Relaxed structures from a DFT study of Re on Zr's site in ZrO2 (Pca21)

They can include metastable forms and reference structures, such as a clean host or a free molecule. Learned potentials proposed many of the starting structures, and made any amorphous part.

A periodic cell (O64ReZr31, charge -2, net moment 1 μB), relaxed in DD-RSH-CAM:
96
Lattice="10.5722 0 0 5.2861 -10.1442 0 5.2861 0 -10.1948" pbc="T T T"
Zr 16.012 -8.941 -10.19
Zr 18.723 -6.304 -10.166
Zr 10.725 -3.862 -10.177
Zr 16.018 -3.903 -10.176
Zr 13.398 -1.171 -10.192
Zr 13.317 -6.323 -10.141
Re 11.183 -8.775 -9.903
O 14.68 -9.997 -8.969
O 20.014 -9.938 -8.966
O 12.014 -5.238 -8.871
O 17.324 -5.237 -8.914
O 9.384 -4.878 -8.907
O 14.673 -4.895 -8.894
O 6.722 -0.251 -8.869
O 12.05 -0.143 -8.94
O 16.583 -7.928 -8.403
O 13.933 -7.245 -8.36
O 6.014 -2.868 -8.402
O 11.322 -2.837 -8.416
O 8.663 -2.222 -8.433
O 13.956 -2.205 -8.39
O 8.632 -7.232 -8.349
O 11.167 -8.003 -7.973
Zr 18.386 -8.953 -7.682
Zr 13.005 -8.924 -7.663
Zr 5.122 -1.156 -7.678
Zr 10.405 -1.181 -7.663
Zr 15.706 -6.257 -7.635
Zr 10.383 -6.21 -7.58
Zr 7.757 -3.866 -7.643
Zr 13.064 -3.88 -7.624
O 9.132 -9.981 -6.396
O 14.421 -10 -6.42
O 6.459 -5.228 -6.353
O 9.098 -4.908 -6.352
O 6.487 -0.176 -6.351
O 11.785 -0.172 -6.41
O 11.757 -5.209 -6.328
O 14.399 -4.908 -6.344
O 7.234 -7.938 -5.883
O 15.15 -7.287 -5.865
O 7.211 -2.853 -5.861
O 12.494 -2.85 -5.856
O 4.563 -2.226 -5.853
O 9.859 -2.227 -5.896
O 9.851 -7.238 -5.762
O 12.546 -7.948 -5.733
Zr 16.028 -8.966 -5.151
Zr 10.767 -8.925 -5.111
Zr 8.084 -6.276 -5.063
Zr 5.458 -3.878 -5.06
Zr 8.107 -1.183 -5.111
Zr 13.402 -1.199 -5.116
Zr 13.416 -6.265 -5.04
Zr 10.737 -3.854 -5.046
O 9.4 -9.994 -3.863
O 14.696 -9.985 -3.88
O 12.026 -0.184 -3.858
O 6.794 -5.205 -3.793
O 12.064 -5.221 -3.798
O 9.422 -4.924 -3.802
O 14.724 -4.945 -3.786
O 6.752 -0.169 -3.821
O 6.022 -7.919 -3.416
O 8.684 -2.255 -3.371
O 11.279 -7.932 -3.278
O 8.662 -7.299 -3.311
O 6.022 -2.835 -3.308
O 11.305 -2.843 -3.293
O 3.375 -2.232 -3.329
O 13.962 -7.292 -3.25
Zr 7.746 -8.979 -2.608
Zr 5.124 -1.177 -2.558
Zr 13.044 -8.969 -2.548
Zr 10.393 -6.272 -2.517
Zr 7.79 -3.867 -2.52
Zr 13.061 -3.882 -2.519
Zr 10.4 -1.143 -2.498
Zr 5.171 -6.35 -2.446
O 8.937 -0.037 -1.435
O 9.082 -9.983 -1.315
O 11.743 -5.229 -1.268
O 3.815 -4.93 -1.253
O 9.085 -4.935 -1.254
O 1.184 -0.09 -1.27
O 6.387 -0.13 -1.275
O 6.451 -5.173 -1.244
O 7.215 -7.812 -1.001
O 1.914 -2.839 -0.769
O 7.193 -2.817 -0.766
O 9.854 -2.259 -0.76
O 4.538 -2.227 -0.787
O 12.512 -7.937 -0.746
O 4.646 -7.279 -0.67
O 9.839 -7.287 -0.723
Zr 2.792 -1.161 -0.024

A periodic cell (O64ReZr31, charge -3), relaxed in DD-RSH-CAM:
96
Lattice="10.5722 0 0 5.2861 -10.1442 0 5.2861 0 -10.1948" pbc="T T T"
Zr 18.734 -6.313 -10.175
Zr 16.006 -3.911 -10.177
Zr 10.701 -3.846 -10.193
Zr 13.407 -1.172 -10.187
Zr 13.278 -6.434 -10.076
Re 11.378 -8.756 -9.879
O 14.697 -10.021 -8.976
O 19.987 -9.989 -8.95
O 12.041 -0.158 -8.953
O 11.998 -5.253 -8.869
O 17.319 -5.248 -8.915
O 9.373 -4.881 -8.917
O 14.664 -4.915 -8.894
O 6.711 -0.308 -8.847
O 16.577 -7.945 -8.402
O 5.995 -2.892 -8.39
O 11.317 -2.858 -8.416
O 8.661 -2.231 -8.431
O 13.947 -2.242 -8.391
O 8.625 -7.236 -8.347
O 13.947 -7.229 -8.263
O 11.148 -8.019 -7.933
Zr 18.396 -8.974 -7.702
Zr 12.982 -8.928 -7.671
Zr 7.755 -3.862 -7.657
Zr 5.103 -1.17 -7.672
Zr 10.398 -1.206 -7.671
Zr 15.719 -6.26 -7.631
Zr 10.381 -6.219 -7.595
Zr 13.066 -3.911 -7.632
O 9.13 -9.989 -6.395
O 14.428 -10.018 -6.431
O 9.103 -4.912 -6.363
O 11.792 -0.19 -6.433
O 6.469 -5.239 -6.344
O 11.763 -5.231 -6.33
O 14.412 -4.908 -6.337
O 6.481 -0.181 -6.342
O 7.239 -7.954 -5.903
O 7.21 -2.857 -5.867
O 12.495 -2.868 -5.862
O 9.859 -2.241 -5.891
O 15.164 -7.287 -5.848
O 9.854 -7.237 -5.764
O 4.564 -2.237 -5.844
O 12.553 -7.954 -5.692
Zr 16.025 -8.985 -5.178
Zr 10.768 -8.921 -5.112
Zr 8.085 -6.285 -5.077
Zr 10.746 -3.874 -5.053
Zr 8.103 -1.189 -5.117
Zr 13.4 -1.215 -5.131
Zr 13.432 -6.267 -5.024
Zr 5.46 -3.895 -5.048
O 9.397 -10.008 -3.88
O 14.691 -9.995 -3.891
O 12.017 -0.199 -3.891
O 6.819 -5.205 -3.794
O 12.072 -5.224 -3.789
O 14.746 -4.966 -3.779
O 9.432 -4.941 -3.812
O 6.75 -0.173 -3.821
O 6.016 -7.932 -3.469
O 8.666 -2.265 -3.372
O 11.268 -7.943 -3.257
O 8.67 -7.318 -3.34
O 11.291 -2.851 -3.303
O 6.014 -2.837 -3.309
O 3.363 -2.235 -3.334
O 13.966 -7.298 -3.227
Zr 7.735 -8.991 -2.652
Zr 5.116 -1.184 -2.562
Zr 13.041 -8.973 -2.549
Zr 10.372 -6.275 -2.503
Zr 7.791 -3.884 -2.494
Zr 13.053 -3.87 -2.499
Zr 10.39 -1.155 -2.514
Zr 5.198 -6.391 -2.413
O 8.938 -0.04 -1.44
O 9.091 -9.942 -1.344
O 11.735 -5.24 -1.262
O 6.421 -5.14 -1.25
O 9.087 -4.95 -1.262
O 3.8 -4.915 -1.253
O 1.174 -0.109 -1.319
O 6.389 -0.139 -1.286
O 7.135 -7.738 -1.151
O 1.892 -2.827 -0.769
O 7.183 -2.809 -0.761
O 9.839 -2.27 -0.77
O 4.523 -2.206 -0.797
O 12.508 -7.947 -0.741
O 9.81 -7.305 -0.694
O 4.645 -7.249 -0.655
Zr 10.729 -8.958 -0.004
Zr 2.751 -1.071 -0.035

A periodic cell (O64ReZr31, charge +3), relaxed in HSE06:
96
Lattice="10.5722 0 0 5.2861 -10.1442 0 5.2861 0 -10.1948" pbc="T T T"
Zr 13.43 -6.208 -10.157
Zr 16.041 -8.926 -10.137
Zr 18.544 -6.253 -10.098
Zr 8.195 -1.301 -10.096
Re 10.955 -8.891 -10.045
O 20.293 -9.91 -9.196
O 6.92 -0.023 -8.965
O 14.825 -10.029 -8.876
O 12.009 -5.256 -8.87
O 17.286 -5.204 -8.879
O 9.359 -4.881 -8.888
O 14.649 -4.871 -8.903
O 12.199 -0.063 -8.873
O 11.33 -7.934 -8.53
O 6.089 -2.79 -8.456
O 11.373 -2.807 -8.501
O 16.624 -7.831 -8.411
O 8.71 -7.274 -8.395
O 13.975 -7.284 -8.408
O 14 -2.155 -8.403
O 8.732 -2.221 -8.347
Zr 13.208 -8.948 -7.569
Zr 10.382 -6.159 -7.573
Zr 15.678 -6.213 -7.594
Zr 7.767 -3.863 -7.604
Zr 13.057 -3.838 -7.626
Zr 5.162 -1.242 -7.593
Zr 10.516 -1.218 -7.57
Zr 18.303 -8.829 -7.534
O 9.143 -9.964 -6.474
O 9.131 -4.897 -6.354
O 6.518 -0.142 -6.401
O 14.447 -9.98 -6.341
O 6.483 -5.217 -6.34
O 11.758 -5.186 -6.327
O 14.393 -4.887 -6.344
O 11.769 -0.111 -6.29
O 12.452 -7.884 -5.918
O 9.805 -7.295 -5.89
O 15.098 -7.297 -5.854
O 7.162 -2.832 -5.875
O 12.447 -2.777 -5.912
O 4.55 -2.188 -5.872
O 7.159 -7.894 -5.789
O 9.839 -2.216 -5.848
Zr 10.736 -8.952 -5.121
Zr 13.351 -6.253 -5.068
Zr 8.097 -6.241 -5.061
Zr 5.427 -3.86 -5.073
Zr 8.079 -1.188 -5.098
Zr 13.353 -1.151 -5.089
Zr 15.984 -8.939 -5.015
Zr 10.735 -3.845 -5.028
O 14.619 -9.985 -3.833
O 9.335 -9.947 -3.85
O 6.696 -5.253 -3.807
O 12.031 -5.233 -3.781
O 9.368 -4.932 -3.812
O 14.65 -4.895 -3.807
O 6.683 -0.197 -3.83
O 11.997 -0.192 -3.714
O 11.284 -7.916 -3.362
O 8.669 -2.278 -3.371
O 3.364 -2.24 -3.365
O 8.636 -7.284 -3.278
O 13.975 -7.315 -3.302
O 6.011 -2.873 -3.302
O 11.302 -2.874 -3.269
O 6.021 -7.933 -3.236
Zr 13 -8.98 -2.56
Zr 7.787 -8.949 -2.552
Zr 5.128 -6.232 -2.627
Zr 7.764 -3.904 -2.558
Zr 5.071 -1.202 -2.559
Zr 10.423 -6.27 -2.533
Zr 13.055 -3.877 -2.517
Zr 10.293 -1.21 -2.535
O 8.83 -0.084 -1.427
O 8.968 -10.085 -1.271
O 9.128 -4.902 -1.262
O 6.479 -5.367 -1.238
O 11.749 -5.224 -1.23
O 3.839 -5.123 -1.238
O 6.313 -0.165 -1.228
O 6.184 -10.092 -1.136
O 12.52 -7.909 -0.776
O 9.822 -7.314 -0.775
O 7.18 -2.926 -0.794
O 1.9 -2.816 -0.776
O 4.529 -2.346 -0.813
O 9.815 -2.239 -0.769
O 7.237 -8.015 -0.589
O 4.666 -7.72 -0.646
Zr 5.458 -3.954 0
Zr 10.72 -3.853 -0.009
Zr 8.002 -1.263 -0.021

A periodic cell (O64ReZr31, charge +3), relaxed in DD-RSH-CAM:
96
Lattice="10.5722 0 0 5.2861 -10.1442 0 5.2861 0 -10.1948" pbc="T T T"
Zr 10.744 -3.948 -10.176
Zr 16.001 -3.844 -10.184
Zr 16.057 -8.916 -10.117
Zr 13.428 -6.216 -10.14
Zr 18.529 -6.25 -10.076
Zr 8.199 -1.305 -10.09
Re 10.968 -8.894 -10.038
O 20.343 -9.929 -9.199
O 12.268 -10.125 -8.986
O 14.868 -10.053 -8.874
O 12.029 -5.235 -8.859
O 17.299 -5.177 -8.865
O 9.377 -4.895 -8.876
O 14.667 -4.887 -8.891
O 12.242 -0.03 -8.882
O 11.347 -7.91 -8.553
O 6.105 -2.765 -8.47
O 11.39 -2.785 -8.516
O 16.65 -7.8 -8.43
O 8.717 -7.284 -8.413
O 13.998 -7.306 -8.43
O 8.748 -2.243 -8.363
O 14.013 -2.175 -8.422
Zr 13.216 -8.938 -7.555
Zr 10.381 -6.167 -7.559
Zr 15.677 -6.218 -7.58
Zr 7.771 -3.855 -7.587
Zr 13.056 -3.837 -7.613
Zr 5.151 -1.269 -7.554
Zr 18.308 -8.816 -7.521
Zr 10.513 -1.234 -7.548
O 9.117 -9.99 -6.472
O 6.491 -0.124 -6.411
O 14.425 -10.002 -6.335
O 6.452 -5.197 -6.325
O 11.73 -5.167 -6.317
O 9.105 -4.924 -6.346
O 14.365 -4.908 -6.332
O 11.747 -0.092 -6.291
O 12.431 -7.863 -5.943
O 9.782 -7.325 -5.911
O 15.075 -7.322 -5.879
O 7.138 -2.804 -5.897
O 12.422 -2.752 -5.936
O 4.52 -2.221 -5.881
O 9.815 -2.245 -5.863
O 7.138 -7.87 -5.805
Zr 10.734 -8.947 -5.112
Zr 13.341 -6.265 -5.053
Zr 5.426 -3.857 -5.053
Zr 8.075 -1.193 -5.085
Zr 13.339 -1.155 -5.074
Zr 15.977 -8.932 -5.007
Zr 8.091 -6.249 -5.041
Zr 10.728 -3.844 -5.008
O 9.353 -9.965 -3.854
O 14.638 -10.001 -3.832
O 6.713 -5.238 -3.789
O 12.054 -5.213 -3.77
O 9.389 -4.948 -3.802
O 14.675 -4.914 -3.801
O 6.699 -0.178 -3.832
O 12.011 -0.172 -3.718
O 11.304 -7.892 -3.385
O 3.372 -2.261 -3.383
O 8.683 -2.297 -3.388
O 6.035 -7.91 -3.258
O 8.655 -7.307 -3.297
O 13.991 -7.331 -3.319
O 6.026 -2.85 -3.319
O 11.316 -2.852 -3.286
Zr 13 -8.972 -2.554
Zr 5.13 -6.234 -2.611
Zr 5.068 -1.204 -2.55
Zr 7.786 -8.951 -2.543
Zr 10.424 -6.274 -2.516
Zr 7.77 -3.897 -2.541
Zr 13.056 -3.87 -2.496
Zr 10.291 -1.213 -2.526
O 8.814 -0.103 -1.432
O 8.949 -10.113 -1.284
O 9.102 -4.924 -1.254
O 6.456 -5.346 -1.226
O 11.72 -5.201 -1.22
O 3.814 -5.148 -1.231
O 6.294 -0.144 -1.231
O 6.178 -10.084 -1.144
O 12.515 -7.884 -0.799
O 9.818 -7.332 -0.789
O 7.16 -2.905 -0.81
O 1.885 -2.799 -0.785
O 4.516 -2.368 -0.831
O 9.795 -2.264 -0.791
O 4.676 -7.752 -0.66
O 7.238 -8.002 -0.615
Zr 8.001 -1.265 -0.013
